Magnetic moments of La2Mn2In (P4/mbm)

The starting structure is that of La2Cu2In (P4/mbm), with Cu replaced by Mn.

VASP relaxed the atoms and the lattice in PBE, with PBE PAW potentials (Mn_pv, In_d, La), a 520 eV cutoff, Gaussian smearing of 0.1 eV and 4×4×6 k-points along the computed cell's own vectors. The spins are collinear and spin–orbit coupling is left out, so no moment has an orbital part. An atom's moment is the part within a sphere round it, so the atoms' moments needn't add up to the cell's. In a test, such moments on V to Ni lay typically 0.2 to 0.4 μB from measured ordered moments. In a test, a search of spin orders like the one below ended with antiparallel spins for three in four known antiferromagnets, and with parallel ones for seven in eight ferromagnets.

Computing times, on virtual CPUs of a shared server
Method | k-points | Work | Runs | Total CPU time
PBE (VASP) | 4×4×6 | 1 cell of 10 atoms, relaxed | 7 | 13 h
A total includes any relaxation, mostly from another method's geometry, and further runs for band edges, spin states, other properties or references, whose cells and meshes can differ.

The PBE formation energy is against the pure elements, each relaxed by the same method, and has no fitted corrections. In a test on known compounds, such values lay typically 0.05 eV per atom from measured enthalpies, and over 0.18 in one case of ten. It doesn't show whether the crystal is stable against other compounds.

Property | Method and value
Net spin moment of the 10-atom cell | PBE gives 11.24 μB
Formation energy | PBE gives 0.014 eV/atom
Volume | PBE gives 24.84 Å³ per atom

In PBE the state given has parallel spins, and no gap or one of under 0.1 eV. Its spins started with sizes of 4 μB on Mn. The crystal was first relaxed from a start with parallel spins, and two other patterns of signs were then tried at that geometry. The first state is the one given. The nearest other had antiparallel spins that cancel, and lay 58 meV per atom of Mn above it. An order that wasn't tried may lie lower. The relaxation kept the symmetry of the atoms and their starting spins. Any distortions of under 0.02 Å were then averaged out.

The crystal is tetragonal, P4/mbm (No. 127), with a = 7.596 Å, c = 4.305 Å. These and the sites are of the conventional cell, and the computed one has 10 atoms.

Element | Site | Position | Spin moment in PBE (μB)
Mn | 4g | 0.3797, 0.1203, 0 | 3.19
In | 2a | 0, 0, 0 | −0.08
La | 4h | 0.1753, 0.3247, 1/2 | −0.20